Computed properties of Mg2LaNbO6 (Fm-3m)

Mg2LaNbO6 was modelled from Ba2LaNbO6 (Fm-3m) by replacing Ba by Mg.

Our DFT code relaxed the cell in PBEsol, with our DFT code's soft PAW datasets, plane waves to 420 eV, Gaussian smearing of 0.02 eV. That geometry also served for the hybrid HSE06@PBE (GPAW) and r2SCAN (VASP). A copy was also relaxed with the machine-learned potential SevenNet-l3i5.

Computing times, on virtual CPUs of a shared Intel Xeon (Granite Rapids) server
Method | k-points | One run
PBEsol (our DFT code) | 5×5×5 | 5.8 s on 1 CPU
r2SCAN (VASP) | 5×5×5 | not given
HSE06@PBE (GPAW) | 3×3×3 | not given
SevenNet-l3i5 | n/a | under 1 s on 1 CPU
One run is the wall time to compute the 10-atom cell from scratch, at fixed geometry with those k-points, plus any analysis of its bands, orbitals and charges, which differs between methods.

A machine-learned potential finds that this structure, once disturbed, distorts and gains at least 753 meV per atom. The HSE06@PBE k-mesh misses a band edge, which was reached by a step of 0.30 eV along the PBEsol bands.

data_Mg2LaNbO6
_symmetry_space_group_name_H-M 'Fm-3m'
_symmetry_Int_Tables_number 225
_cell_length_a 8.476
_cell_length_b 8.476
_cell_length_c 8.476
_cell_angle_alpha 90
_cell_angle_beta 90
_cell_angle_gamma 90
loop_
_atom_site_label
_atom_site_fract_x
_atom_site_fract_y
_atom_site_fract_z
O1 0 0 0.2687
Nb1 0 0 0.5
Mg1 0.25 0.25 0.25
La1 0 0 0

La has 6 O at 2.28 Å; Nb has 6 O at 1.96 Å.

At 0 K, PBEsol finds it unstable, with imaginary vibration at the zone centre (down to 297i cm⁻¹).

Property | Method and value
Band gap (eV) | PBEsol gives 0.26, HSE06@PBE gives 1.57, r2SCAN gives 0.82
Formation energy (eV/atom) | PBEsol gives −2.118, SevenNet-l3i5 gives −2.035
Volume per atom (Å³) | PBEsol gives 15.22, SevenNet-l3i5 gives 15.86
Highest TO phonon at Γ (cm⁻¹) | PBEsol gives 872, SevenNet-l3i5 gives 821